Relaxed structures: MnCuGa

Films of MnCuGa were cut with (10-10) or (11-20) faces. Each has the bulk's composition, and bare surfaces. The in-plane lattice was held at the bulk's, and all atoms relaxed.

The (10-10) surface of MnCuGa (P63/mmc), 10.6 Å film, spin-polarized, relaxed in r2SCAN:
18
Lattice="4.1619 0 0 0 5.4314 0 0 0 22.4388" pbc="T T F"
Cu 0 1.358 6.423
Ga 0 4.074 6.368
Mn 2.081 2.729 7.487
Mn 2.081 5.418 7.487
Ga 0 1.358 8.809
Cu 0 4.074 8.842
Cu 2.081 1.358 10.02
Ga 2.081 4.074 9.997
Mn 0 0 11.219
Mn 0 2.716 11.219
Ga 2.081 1.358 12.442
Cu 2.081 4.074 12.419
Cu 0 1.358 13.597
Ga 0 4.074 13.63
Mn 2.081 0.014 14.952
Mn 2.081 2.702 14.952
Cu 0 4.074 16.016
Ga 0 1.358 16.07

The (10-10) surface of MnCuGa (P63/mmc), 10.6 Å film, spin-polarized, relaxed in PBEsol:
18
Lattice="4.0873 0 0 0 5.2497 0 0 0 22.4388" pbc="T T F"
Cu 0 1.312 6.456
Ga 0 3.937 6.454
Mn 2.044 2.647 7.575
Mn 2.044 5.228 7.575
Ga 0 1.312 8.839
Cu 0 3.937 8.876
Cu 2.044 1.312 10.025
Ga 2.044 3.937 10.041
Mn 0 0 11.219
Mn 0 2.625 11.219
Ga 2.044 1.312 12.397
Cu 2.044 3.937 12.414
Cu 0 1.312 13.563
Ga 0 3.937 13.6
Mn 2.044 0.022 14.864
Mn 2.044 2.603 14.864
Ga 0 1.312 15.984
Cu 0 3.937 15.983

The (11-20) surface of MnCuGa (P63/mmc), 8.2 Å film, spin-polarized, relaxed in r2SCAN:
24
Lattice="5.4314 0 0 0 7.2086 0 0 0 19.1307" pbc="T T F"
Ga 1.358 1.285 6.299
Ga 4.074 5.924 6.299
Cu 4.074 1.191 6.413
Cu 1.358 6.018 6.413
Mn 0 3.604 6.482
Mn 2.716 3.604 6.482
Mn 0 0 8.45
Mn 2.716 0 8.45
Ga 4.074 2.4 8.513
Ga 1.358 4.808 8.513
Cu 1.358 2.389 8.556
Cu 4.074 4.819 8.556
Ga 1.358 1.204 10.618
Cu 4.074 1.215 10.574
Cu 1.358 5.994 10.574
Ga 4.074 6.005 10.618
Mn 0 3.604 10.68
Mn 2.716 3.604 10.68
Mn 0 0 12.649
Mn 2.716 0 12.649
Cu 1.358 2.414 12.718
Cu 4.074 4.795 12.718
Ga 4.074 2.32 12.831
Ga 1.358 4.889 12.831

The (11-20) surface of MnCuGa (P63/mmc), 8.2 Å film, spin-polarized, relaxed in PBEsol:
24
Lattice="5.2497 0 0 0 7.0794 0 0 0 19.1307" pbc="T T F"
Cu 3.937 1.175 6.427
Ga 1.312 1.288 6.351
Ga 3.937 5.791 6.351
Cu 1.312 5.905 6.427
Mn 0 3.54 6.589
Mn 2.625 3.54 6.589
Mn 0 0 8.465
Mn 2.625 0 8.465
Ga 3.937 2.352 8.528
Ga 1.312 4.728 8.528
Cu 1.312 2.342 8.574
Cu 3.937 4.737 8.574
Ga 1.312 1.188 10.603
Cu 3.937 1.198 10.557
Cu 1.312 5.882 10.557
Ga 3.937 5.892 10.603
Mn 0 3.54 10.666
Mn 2.625 3.54 10.666
Mn 0 0 12.541
Mn 2.625 0 12.541
Cu 1.312 2.365 12.703
Cu 3.937 4.714 12.703
Ga 3.937 2.251 12.779
Ga 1.312 4.828 12.779
